Relaxed structures: MoReS4

Sheets with different numbers of (100) layers were taken from layered MoReS4, stacked as in the bulk. Indices refer to the conventional cell of the ordered crystal (Cm). Each sheet stands free in vacuum, and its atoms and in-plane lattice relaxed.

MoReS4 (Cm), relaxed in r2SCAN+D3(BJ):
{"group": "Cm", "cell": {"a": 15.371, "b": 3.098, "c": 11.335, "beta": 127.49}, "sites": [["Mo", "2a", 0.0008, 0, 0.0027], ["Mo", "2a", 0.0009, 0.5, 0.2463], ["Re", "2a", 0.0001, 0, 0.478], ["Re", "2a", 0.4996, 0, 0.7667], ["S", "2a", 0.1136, 0.5, 0.6812], ["S", "2a", 0.1276, 0, 0.9428], ["S", "2a", 0.129, 0.5, 0.1909], ["S", "2a", 0.1317, 0, 0.4364], ["S", "2a", 0.3697, 0.5, 0.2195], ["S", "2a", 0.3718, 0.5, 0.7327], ["S", "2a", 0.3729, 0, 0.9795], ["S", "2a", 0.3863, 0, 0.4933]]}

MoReS4 (Cm), relaxed in rVV10:
{"group": "Cm", "cell": {"a": 15.493, "b": 3.145, "c": 11.506, "beta": 127.77}, "sites": [["Mo", "2a", 0.0008, 0, 0.0029], ["Mo", "2a", 0.001, 0.5, 0.2464], ["Re", "2a", 0.0002, 0, 0.4777], ["Re", "2a", 0.4995, 0, 0.7667], ["S", "2a", 0.1152, 0.5, 0.6824], ["S", "2a", 0.1291, 0, 0.9442], ["S", "2a", 0.1303, 0.5, 0.192], ["S", "2a", 0.1334, 0, 0.4376], ["S", "2a", 0.3682, 0.5, 0.2182], ["S", "2a", 0.37, 0.5, 0.7316], ["S", "2a", 0.3716, 0, 0.9786], ["S", "2a", 0.3847, 0, 0.4918]]}

A sheet of MoReS4 (Cm), 1 layer, relaxed in r2SCAN+D3(BJ):
12
Lattice="3.0981 0 0 0 11.3372 0 0 0 16.249" pbc="T T F"
S 0 3.713 6.515
S 1.549 0.959 6.558
S 0 9.497 6.557
S 1.549 6.659 6.731
Mo 0 0.023 8.119
Mo 1.549 2.787 8.119
Re 0 5.416 8.119
Re 1.549 8.693 8.119
S 1.549 6.659 9.507
S 1.549 0.959 9.68
S 0 3.713 9.723
S 0 9.497 9.681

A sheet of MoReS4 (Cm), 1 layer, relaxed in rVV10:
12
Lattice="3.1383 0 0 0 11.4918 0 0 0 16.249" pbc="T T F"
S 1.569 0.973 6.536
S 0 3.76 6.488
S 0 9.63 6.532
S 1.569 6.749 6.707
Mo 0 0.025 8.119
Mo 1.569 2.825 8.119
Re 0 5.485 8.119
Re 1.569 8.813 8.119
S 1.569 6.749 9.531
S 1.569 0.973 9.702
S 0 3.76 9.75
S 0 9.63 9.706

A sheet of MoReS4 (Cm), 2 layers, relaxed in r2SCAN+D3(BJ):
24
Lattice="3.0982 0 0 0 11.3365 0 0 0 22.373" pbc="T T F"
S 0 3.715 6.519
S 1.549 0.962 6.563
S 0 9.502 6.557
S 1.549 6.659 6.733
Mo 0 0.027 8.123
Mo 1.549 2.79 8.123
Re 0 5.419 8.123
Re 1.549 8.696 8.117
S 1.549 6.663 9.508
S 1.549 0.962 9.685
S 0 3.716 9.723
S 0 9.499 9.676
S 1.549 10.366 12.646
S 1.549 4.824 12.674
S 0 7.615 12.685
S 0 1.979 12.85
Re 1.549 0.737 14.237
Re 0 4.016 14.235
Mo 1.549 6.68 14.244
Mo 0 9.443 14.248
S 0 1.981 15.623
S 1.549 4.815 15.799
S 0 7.614 15.806
S 1.549 10.373 15.848

A sheet of MoReS4 (Cm), 2 layers, relaxed in rVV10:
24
Lattice="3.1412 0 0 0 11.4958 0 0 0 22.373" pbc="T T F"
S 1.571 0.974 6.528
S 0 3.762 6.48
S 0 9.635 6.518
S 1.571 6.748 6.696
Mo 0 0.026 8.11
Mo 1.571 2.826 8.11
Re 0 5.488 8.111
Re 1.571 8.816 8.104
S 1.571 6.752 9.521
S 1.571 0.974 9.696
S 0 3.764 9.738
S 0 9.633 9.689
S 1.571 10.512 12.632
S 1.571 4.899 12.659
S 0 7.726 12.675
S 0 2.008 12.836
Re 0 4.077 14.247
Re 1.571 0.746 14.25
Mo 1.571 6.778 14.258
Mo 0 9.579 14.262
S 0 2.011 15.66
S 1.571 4.888 15.837
S 0 7.725 15.842
S 1.571 10.519 15.888
